Crystal record: Y6In5Ga (Cmmm)

The starting structure is a calculated one from the Alexandria database (agm006078241).

Structure relaxed by r2SCAN in our DFT code. Also run on that structure: the hybrid HSE06 (our DFT code). Relaxed separately: PBEsol (our DFT code) and the machine-learned potential PET-OMat-S.

Computing times, on virtual CPUs of a shared AMD EPYC server
Method | k-points | One run
r2SCAN (our DFT code) | 7×7×5 | 1.9 min on 1 CPU
r2SCAN (VASP) | 7×7×5 | not given
PBEsol (our DFT code) | 7×7×5 | 75 s on 1 CPU
r2SCAN+D3(BJ)-ATM+SOC (our DFT code) | 7×7×5 | 75 s on 4 CPUs
HSE06 (our DFT code) | 7×7×5 | 46 s on 16 CPUs
HSEsol (our DFT code) | 7×7×5 | 40 s on 16 CPUs
PET-OMat-S | n/a | under 1 s on 1 CPU
One run is the wall time to compute the 12-atom cell from scratch, at fixed geometry with those k-points, plus any analysis of its bands, orbitals and charges, which differs between methods.

HSE06 tends to make a metal's bands too wide and its moments too large, so a GGA is often nearer to measurement. The density of states is a broadened average over interpolated bands, and can be 20% or more from the value at the Fermi level itself.

{"space_group": "Cmmm (No. 65)", "abc_angstrom": [5.275, 15.821, 7.437], "angles": [90, 90, 90], "sites": [["Ga", "2c", 0, 0.5, 0.5], ["Y", "4k", 0, 0, 0.2582], ["Y", "8n", 0, 0.3376, 0.2532], ["In", "2b", 0, 0.5, 0], ["In", "4i", 0, 0.1685, 0], ["In", "4j", 0, 0.1699, 0.5]]}

Property | r2SCAN | HSE06 | PBEsol | PET-OMat-S
Formation energy (eV/atom) | −0.619 | n/a | −0.563 | −0.517
Volume per atom (Å³) | 25.86 | n/a | 24.89 | 26.04
Bulk modulus (GPa) | n/a | n/a | 65 | 59
Density of states within 0.4 eV of E_F (states/eV per atom) | 0.53 | 0.44 | 0.57 | n/a
Shear modulus (GPa) | n/a | n/a | 25 | 19
Debye temperature from elasticity (K) | n/a | n/a | 223 | 198
Highest phonon at Γ (cm⁻¹) | n/a | n/a | 183 | 174

It has no band gap in r2SCAN, and the states at the Fermi level are mainly Y d. It has none in HSE06 or HSEsol either.

At 0 K, PBEsol finds no imaginary vibration at the zone centre.